Relaxed structures: MgCu4P2

In MgCu4P2, a fraction x of the Mg atoms was replaced by Hg. Every composition used one cell of 14 atoms with 2 of these sites, and the atoms and the lattice relaxed.

MgCu4P2 (C2/m), relaxed in PBEsol (VASP):
{"group": "C2/m", "cell": {"a": 6.848, "b": 3.958, "c": 7.299, "beta": 108.34}, "sites": [["Cu", "4i", 0.0767, 0.5, 0.7297], ["Cu", "4i", 0.1429, 0, 0.4289], ["Mg", "2a", 0, 0, 0], ["P", "4i", 0.2447, 0.5, 0.234]]}
